Computed properties of ZrPtO4 (I41md)

This crystal was modelled from TiPtO4 (I41md) by replacing Ti by Zr.

Method
We optimised the atoms and lattice with plane-wave r2SCAN in our DFT code, keeping the symmetry. We then ran the hybrid HSE06 (VASP) on the result. For comparison we relaxed it with PBEsol (our DFT code) and the machine-learned potential SevenNet-l3i5.

Computing times, on virtual CPUs of a shared AMD EPYC server
Method | k-points | One run
r2SCAN (our DFT code) | 7×7×7 | 87 s on 1 CPU
PBEsol (our DFT code) | 7×7×7 | 56 s on 1 CPU
r2SCAN (our DFT code, second run) | 7×7×7 | 44 s on 1 CPU
HSE06 (VASP) | 6×6×6 | not given
SevenNet-l3i5 | n/a | under 1 s on 1 CPU
One run is the wall time to compute the 12-atom cell from scratch, at fixed geometry with those k-points, plus any analysis of its bands, orbitals and charges, which differs between methods. HSE06 (VASP) takes its exact exchange from every second k-point along each axis.

Spin-orbit coupling is left out of the properties listed below, though the crystal holds Pt.

Structure
The crystal is tetragonal (I41md). Its primitive cell in extended XYZ format, in Å:
12
Lattice="-3.3484 3.3484 3.1938 3.3484 -3.3484 3.1938 3.3484 3.3484 -3.1938" pbc="T T T"
O 0 2.066 1.527
O -2.066 3.348 3.124
O 0 4.63 1.527
O 2.066 3.348 3.124
O 3.348 -1.326 1.602
O 1.326 0 3.199
O 3.348 1.326 1.602
O 2.022 3.348 0.005
Zr 0 0 1.588
Zr 0 3.348 3.185
Pt 0 0 4.803
Pt 0 3.348 0.012

Zr has 6 O at 2.07 to 2.10 Å; Pt has 6 O at 1.98 to 2.08 Å.

Stability
At 0 K, r2SCAN finds no imaginary vibration at the zone centre.

Properties
Property | Method and value
Band gap (eV) | r2SCAN gives 1.48, HSE06 gives 2.75, PBEsol gives 1.07
Formation energy (eV/atom) | r2SCAN gives −2.095, PBEsol gives −1.949
Volume per atom (Å³) | r2SCAN gives 11.94, PBEsol gives 11.82, SevenNet-l3i5 gives 12.45
Bulk modulus (GPa) | PBEsol gives 228, SevenNet-l3i5 gives 208
Harmonic-mean electron mass (m_e) | r2SCAN gives 1.170, PBEsol gives 1.142
Harmonic-mean hole mass (m_e) | r2SCAN gives 1.58, PBEsol gives 1.50

In r2SCAN the gap is nearly direct; the valence edge is mainly O p and Pt d; the conduction edge is mainly Pt d, Zr d and O p.